Relaxed structures: In5P2AsSb2

In In5P2AsSb2, every In atom was replaced by B, Al or Ga. Each began in the structure of In5P2AsSb2, and the atoms and the lattice relaxed within its symmetry.

In5P2AsSb2 (R3m), relaxed in PBEsol (our DFT code):
{"group": "R3m", "cell": {"a": 4.364, "c": 53.658}, "sites": [["As", "3a", 0, 0, 0.55], ["In", "3a", 0, 0, 0.0053], ["In", "3a", 0, 0, 0.2009], ["In", "3a", 0, 0, 0.4], ["In", "3a", 0, 0, 0.5989], ["In", "3a", 0, 0, 0.7944], ["P", "3a", 0, 0, 0.3523], ["P", "3a", 0, 0, 0.7471], ["Sb", "3a", 0, 0, 0.1484], ["Sb", "3a", 0, 0, 0.9527]]}

In5P2AsSb2 (R3m), relaxed in LDA (CP2K):
{"group": "R3m", "cell": {"a": 4.334, "c": 53.224}, "sites": [["As", "3a", 0, 0, 0.55], ["In", "3a", 0, 0, 0.0053], ["In", "3a", 0, 0, 0.2008], ["In", "3a", 0, 0, 0.4], ["In", "3a", 0, 0, 0.599], ["In", "3a", 0, 0, 0.7945], ["P", "3a", 0, 0, 0.3522], ["P", "3a", 0, 0, 0.7471], ["Sb", "3a", 0, 0, 0.1484], ["Sb", "3a", 0, 0, 0.9527]]}

B5P2AsSb2 (R3m), relaxed in PBEsol (our DFT code):
{"group": "R3m", "cell": {"a": 3.437, "c": 42.232}, "sites": [["As", "3a", 0, 0, 0.5502], ["B", "3a", 0, 0, 0.0061], ["B", "3a", 0, 0, 0.2009], ["B", "3a", 0, 0, 0.3999], ["B", "3a", 0, 0, 0.5985], ["B", "3a", 0, 0, 0.7935], ["P", "3a", 0, 0, 0.3536], ["P", "3a", 0, 0, 0.7479], ["Sb", "3a", 0, 0, 0.1473], ["Sb", "3a", 0, 0, 0.9521]]}

B5P2AsSb2 (R3m), relaxed in LDA (CP2K):
{"group": "R3m", "cell": {"a": 3.417, "c": 41.905}, "sites": [["As", "3a", 0, 0, 0.5502], ["B", "3a", 0, 0, 0.006], ["B", "3a", 0, 0, 0.2009], ["B", "3a", 0, 0, 0.4], ["B", "3a", 0, 0, 0.5986], ["B", "3a", 0, 0, 0.7937], ["P", "3a", 0, 0, 0.3535], ["P", "3a", 0, 0, 0.748], ["Sb", "3a", 0, 0, 0.1473], ["Sb", "3a", 0, 0, 0.9519]]}

Al5P2AsSb2 (R3m), relaxed in PBEsol (our DFT code):
{"group": "R3m", "cell": {"a": 4.085, "c": 50.254}, "sites": [["Al", "3a", 0, 0, 0.0056], ["Al", "3a", 0, 0, 0.201], ["Al", "3a", 0, 0, 0.3999], ["Al", "3a", 0, 0, 0.5988], ["Al", "3a", 0, 0, 0.7941], ["As", "3a", 0, 0, 0.5499], ["P", "3a", 0, 0, 0.3527], ["P", "3a", 0, 0, 0.7469], ["Sb", "3a", 0, 0, 0.1483], ["Sb", "3a", 0, 0, 0.9529]]}

Al5P2AsSb2 (R3m), relaxed in LDA (CP2K):
{"group": "R3m", "cell": {"a": 4.055, "c": 49.82}, "sites": [["Al", "3a", 0, 0, 0.0054], ["Al", "3a", 0, 0, 0.201], ["Al", "3a", 0, 0, 0.3999], ["Al", "3a", 0, 0, 0.5988], ["Al", "3a", 0, 0, 0.7943], ["As", "3a", 0, 0, 0.5499], ["P", "3a", 0, 0, 0.3526], ["P", "3a", 0, 0, 0.7471], ["Sb", "3a", 0, 0, 0.1482], ["Sb", "3a", 0, 0, 0.9527]]}

Ga5P2AsSb2 (R3m), relaxed in PBEsol (our DFT code):
{"group": "R3m", "cell": {"a": 4.071, "c": 49.944}, "sites": [["As", "3a", 0, 0, 0.45], ["Ga", "3a", 0, 0, 0.2058], ["Ga", "3a", 0, 0, 0.4011], ["Ga", "3a", 0, 0, 0.6], ["Ga", "3a", 0, 0, 0.7991], ["Ga", "3a", 0, 0, 0.9944], ["P", "3a", 0, 0, 0.2528], ["P", "3a", 0, 0, 0.6474], ["Sb", "3a", 0, 0, 0.0474], ["Sb", "3a", 0, 0, 0.8519]]}

Ga5P2AsSb2 (R3m), relaxed in LDA (CP2K):
{"group": "R3m", "cell": {"a": 4.042, "c": 49.547}, "sites": [["As", "3a", 0, 0, 0.55], ["Ga", "3a", 0, 0, 0.0055], ["Ga", "3a", 0, 0, 0.2008], ["Ga", "3a", 0, 0, 0.4], ["Ga", "3a", 0, 0, 0.599], ["Ga", "3a", 0, 0, 0.7943], ["P", "3a", 0, 0, 0.3525], ["P", "3a", 0, 0, 0.7473], ["Sb", "3a", 0, 0, 0.148], ["Sb", "3a", 0, 0, 0.9525]]}

Ga5P2AsSb2 (R3m), held on the lattice of In5P2AsSb2, relaxed in r2SCAN (our DFT code):
{"group": "R3m", "cell": {"a": 4.387, "c": 53.921}, "sites": [["As", "3a", 0, 0, 0.5504], ["Ga", "3a", 0, 0, 0.0053], ["Ga", "3a", 0, 0, 0.2009], ["Ga", "3a", 0, 0, 0.3998], ["Ga", "3a", 0, 0, 0.5992], ["Ga", "3a", 0, 0, 0.7943], ["P", "3a", 0, 0, 0.3533], ["P", "3a", 0, 0, 0.7482], ["Sb", "3a", 0, 0, 0.1472], ["Sb", "3a", 0, 0, 0.9515]]}

Ga5P2AsSb2 (R3m), held on the lattice of In5P2AsSb2, relaxed in PBEsol (our DFT code):
{"group": "R3m", "cell": {"a": 4.364, "c": 53.658}, "sites": [["As", "3a", 0, 0, 0.4496], ["Ga", "3a", 0, 0, 0.2059], ["Ga", "3a", 0, 0, 0.4008], ["Ga", "3a", 0, 0, 0.6001], ["Ga", "3a", 0, 0, 0.799], ["Ga", "3a", 0, 0, 0.9946], ["P", "3a", 0, 0, 0.2521], ["P", "3a", 0, 0, 0.6468], ["Sb", "3a", 0, 0, 0.0483], ["Sb", "3a", 0, 0, 0.8527]]}

Ga5P2AsSb2 (R3m), held on the lattice of In5P2AsSb2, relaxed in LDA (CP2K):
{"group": "R3m", "cell": {"a": 4.334, "c": 53.228}, "sites": [["As", "3a", 0, 0, 0.5503], ["Ga", "3a", 0, 0, 0.0053], ["Ga", "3a", 0, 0, 0.2009], ["Ga", "3a", 0, 0, 0.3999], ["Ga", "3a", 0, 0, 0.5992], ["Ga", "3a", 0, 0, 0.7943], ["P", "3a", 0, 0, 0.3532], ["P", "3a", 0, 0, 0.748], ["Sb", "3a", 0, 0, 0.1473], ["Sb", "3a", 0, 0, 0.9517]]}
